Computed properties of GaBAl6N8 (F-43m)

GaBAl6N8 was modelled from GaAl3N4 (P-43m) by replacing 50% of the Ga by B in an ordered pattern.

Structure relaxed by PBEsol in the program Quantum ESPRESSO. Also run on that structure: the hybrid HSE03 (VASP) and r2SCAN+rVV10 (VASP). Relaxed separately: the machine-learned potential PET-OMat-S.

Computing times, on virtual CPUs of a shared server
Method | k-points | One run
PBEsol (Quantum ESPRESSO) | 6×6×6 | 3.9 min on 2 CPUs
r2SCAN+rVV10 (VASP) | 6×6×6 | not given
HSE03 (VASP) | 3×3×3 | not given
PET-OMat-S | n/a | under 1 s on 1 CPU
One run is the wall time to compute the 16-atom cell from scratch, at fixed geometry with those k-points, plus any analysis of its bands, orbitals and charges, which differs between methods.

{"space_group": "F-43m (No. 216)", "abc_angstrom": [8.618, 8.618, 8.618], "angles": [90, 90, 90], "sites": [["N", "16e", 0.1273, 0.1273, 0.6273], ["N", "16e", 0.1143, 0.1143, 0.1143], ["Al", "24g", 0.0014, 0.25, 0.75], ["B", "4a", 0, 0, 0], ["Ga", "4b", 0, 0, 0.5]]}

Al has 4 N at 1.85 to 1.93 Å; Ga has 4 N at 1.90 Å; B has 4 N at 1.71 Å.

At 0 K, PET-OMat-S finds no imaginary vibration at the zone centre. Its PBEsol energy of mixing from GaAl3N4 and BAl3N4 in the P-43m structure is +40 meV/atom.

Property | Method and value
Band gap (eV) | PBEsol gives 3.10, HSE03 gives 4.21, r2SCAN+rVV10 gives 3.75
Formation energy (eV/atom) | PBEsol gives −1.227, PET-OMat-S gives −1.158
Volume per atom (Å³) | PBEsol gives 10.00, PET-OMat-S gives 10.20
Bulk modulus (GPa) | PET-OMat-S gives 198

In PBEsol the gap is direct in this ordered cell; the valence edge is mainly N p; the conduction edge is mainly Al p and N s.